Relaxed structures: RuCoAl2

In RuCoAl2, one Co atom in 8 was replaced by Fe, Zn or Pd. All runs used one cell of 32 atoms, in which the atoms and the lattice relaxed.

RuCoAl2 (R-3m), relaxed in r2SCAN (VASP):
{"group": "R-3m", "cell": {"a": 4.113, "c": 20.211}, "sites": [["Al", "3a", 0, 0, 0], ["Al", "3b", 0, 0, 0.5], ["Al", "6c", 0, 0, 0.2476], ["Co", "6c", 0, 0, 0.1271], ["Ru", "6c", 0, 0, 0.3775]]}

RuCoAl2 (R-3m), relaxed in PBEsol (Quantum ESPRESSO):
{"group": "R-3m", "cell": {"a": 4.107, "c": 20.156}, "sites": [["Al", "3a", 0, 0, 0], ["Al", "3b", 0, 0, 0.5], ["Al", "6c", 0, 0, 0.2474], ["Co", "6c", 0, 0, 0.1267], ["Ru", "6c", 0, 0, 0.3772]]}

Fe substituting for Co in RuCoAl2 (R-3m), 1 in 8, spin-polarized, relaxed in PBEsol (Quantum ESPRESSO):
{"group": "R3m", "cell": {"a": 8.227, "c": 20.18}, "sites": [["Al", "3a", 0, 0, 0.2484], ["Al", "3a", 0, 0, 0.5002], ["Al", "3a", 0, 0, 0.7523], ["Al", "3a", 0, 0, 0.9966], ["Al", "9b", 0.0049, 0.5025, 0.5007], ["Al", "9b", 0.1667, 0.3334, 0.5809], ["Al", "9b", 0.1669, 0.3337, 0.3337], ["Al", "9b", 0.1697, 0.3394, 0.0856], ["Co", "3a", 0, 0, 0.8729], ["Co", "9b", 0.0018, 0.5009, 0.873], ["Co", "9b", 0.1669, 0.3337, 0.4602], ["Fe", "3a", 0, 0, 0.1243], ["Ru", "3a", 0, 0, 0.3769], ["Ru", "3a", 0, 0, 0.6236], ["Ru", "9b", 0.167, 0.334, 0.9563], ["Ru", "9b", 0.1686, 0.3372, 0.7112]]}

Zn substituting for Co in RuCoAl2 (R-3m), 1 in 8, relaxed in r2SCAN (VASP):
{"group": "R3m", "cell": {"a": 8.264, "c": 20.267}, "sites": [["Al", "3a", 0, 0, 0.2515], ["Al", "3a", 0, 0, 0.5006], ["Al", "3a", 0, 0, 0.7518], ["Al", "3a", 0, 0, 0.9927], ["Al", "9b", 0.0007, 0.5004, 0.248], ["Al", "9b", 0.0137, 0.5068, 0.5013], ["Al", "9b", 0.1672, 0.3345, 0.3339], ["Al", "9b", 0.1733, 0.3467, 0.0845], ["Co", "3a", 0, 0, 0.8726], ["Co", "9b", 0.0006, 0.5003, 0.1274], ["Co", "9b", 0.0009, 0.5005, 0.8725], ["Ru", "3a", 0, 0, 0.3768], ["Ru", "3a", 0, 0, 0.6238], ["Ru", "9b", 0.1672, 0.3345, 0.9559], ["Ru", "9b", 0.1695, 0.3391, 0.7119], ["Zn", "3a", 0, 0, 0.1241]]}

Zn substituting for Co in RuCoAl2 (R-3m), 1 in 8, relaxed in PBEsol (Quantum ESPRESSO):
{"group": "R3m", "cell": {"a": 8.253, "c": 20.22}, "sites": [["Al", "3a", 0, 0, 0.2509], ["Al", "3a", 0, 0, 0.5006], ["Al", "3a", 0, 0, 0.7519], ["Al", "3a", 0, 0, 0.9929], ["Al", "9b", 0.0008, 0.5004, 0.2479], ["Al", "9b", 0.013, 0.5065, 0.5013], ["Al", "9b", 0.1673, 0.3346, 0.3339], ["Al", "9b", 0.1732, 0.3463, 0.0847], ["Co", "3a", 0, 0, 0.8728], ["Co", "9b", 0.0005, 0.5002, 0.1272], ["Co", "9b", 0.001, 0.5005, 0.8728], ["Ru", "3a", 0, 0, 0.3766], ["Ru", "3a", 0, 0, 0.624], ["Ru", "9b", 0.1673, 0.3345, 0.9562], ["Ru", "9b", 0.1696, 0.3391, 0.7117], ["Zn", "3a", 0, 0, 0.1234]]}

Pd substituting for Co in RuCoAl2 (R-3m), 1 in 8, relaxed in r2SCAN (VASP):
{"group": "R3m", "cell": {"a": 8.263, "c": 20.27}, "sites": [["Al", "3a", 0, 0, 0.004], ["Al", "3a", 0, 0, 0.2482], ["Al", "3a", 0, 0, 0.4996], ["Al", "3a", 0, 0, 0.7485], ["Al", "9b", 0.0008, 0.5004, 0], ["Al", "9b", 0.0083, 0.5041, 0.2488], ["Al", "9b", 0.1671, 0.3342, 0.0855], ["Al", "9b", 0.172, 0.3439, 0.8326], ["Co", "3a", 0, 0, 0.127], ["Co", "9b", 0.0009, 0.5005, 0.1271], ["Co", "9b", 0.1669, 0.3337, 0.2062], ["Pd", "3a", 0, 0, 0.8723], ["Ru", "3a", 0, 0, 0.3769], ["Ru", "3a", 0, 0, 0.6227], ["Ru", "9b", 0.0003, 0.5002, 0.3775], ["Ru", "9b", 0.001, 0.5005, 0.6225]]}

Pd substituting for Co in RuCoAl2 (R-3m), 1 in 8, relaxed in PBEsol (Quantum ESPRESSO):
{"group": "R3m", "cell": {"a": 8.25, "c": 20.221}, "sites": [["Al", "3a", 0, 0, 0.0038], ["Al", "3a", 0, 0, 0.2479], ["Al", "3a", 0, 0, 0.4996], ["Al", "3a", 0, 0, 0.7489], ["Al", "9b", 0.0007, 0.5004, 0], ["Al", "9b", 0.008, 0.504, 0.2485], ["Al", "9b", 0.1671, 0.3343, 0.0857], ["Al", "9b", 0.1718, 0.3436, 0.8327], ["Co", "3a", 0, 0, 0.1267], ["Co", "9b", 0.0006, 0.5003, 0.1269], ["Co", "9b", 0.1668, 0.3337, 0.2065], ["Pd", "3a", 0, 0, 0.8727], ["Ru", "3a", 0, 0, 0.3766], ["Ru", "3a", 0, 0, 0.623], ["Ru", "9b", 0.0003, 0.5001, 0.3772], ["Ru", "9b", 0.0009, 0.5005, 0.6228]]}
